Relaxed structures: TaMo

In TaMo, one Ta atom in 16 was replaced by Sc, Nb or W. All runs used one cell of 32 atoms, in which the atoms and the lattice relaxed.

Sc substituting for Ta in TaMo (Cmmm), 1 in 16, relaxed in PBEsol:
{"group": "Immm", "cell": {"a": 8.863, "b": 9.254, "c": 12.809}, "sites": [["Mo", "8k", 0.25, 0.25, 0.25], ["Mo", "8m", 0.2473, 0.5, 0.3736], ["Mo", "8m", 0.25, 0, 0.3752], ["Mo", "8n", 0.2496, 0.2492, 0], ["Sc", "2a", 0, 0, 0], ["Ta", "2b", 0, 0.5, 0.5], ["Ta", "2c", 0, 0, 0.5], ["Ta", "2d", 0, 0.5, 0], ["Ta", "4i", 0, 0, 0.2494], ["Ta", "4j", 0, 0.5, 0.251], ["Ta", "8l", 0, 0.2488, 0.375], ["Ta", "8l", 0, 0.252, 0.1261]]}

Nb substituting for Ta in TaMo (Cmmm), 1 in 16, relaxed in PBEsol:
{"group": "Immm", "cell": {"a": 8.875, "b": 9.216, "c": 12.796}, "sites": [["Mo", "8k", 0.25, 0.25, 0.25], ["Mo", "8m", 0.2498, 0, 0.3751], ["Mo", "8m", 0.2498, 0.5, 0.375], ["Mo", "8n", 0.2495, 0.2496, 0], ["Nb", "2c", 0, 0, 0.5], ["Ta", "2a", 0, 0, 0], ["Ta", "2b", 0, 0.5, 0.5], ["Ta", "2d", 0, 0.5, 0], ["Ta", "4i", 0, 0, 0.2495], ["Ta", "4j", 0, 0.5, 0.2501], ["Ta", "8l", 0, 0.2495, 0.3753], ["Ta", "8l", 0, 0.2501, 0.1251]]}

W substituting for Ta in TaMo (Cmmm), 1 in 16, relaxed in PBEsol:
{"group": "Immm", "cell": {"a": 8.883, "b": 9.185, "c": 12.789}, "sites": [["Mo", "8k", 0.25, 0.25, 0.25], ["Mo", "8m", 0.2485, 0, 0.3758], ["Mo", "8m", 0.2494, 0.5, 0.3748], ["Mo", "8n", 0.2499, 0.2502, 0], ["Ta", "2a", 0, 0, 0], ["Ta", "2b", 0, 0.5, 0.5], ["Ta", "2d", 0, 0.5, 0], ["Ta", "4i", 0, 0, 0.2498], ["Ta", "4j", 0, 0.5, 0.2502], ["Ta", "8l", 0, 0.2478, 0.3761], ["Ta", "8l", 0, 0.2503, 0.1252], ["W", "2c", 0, 0, 0.5]]}
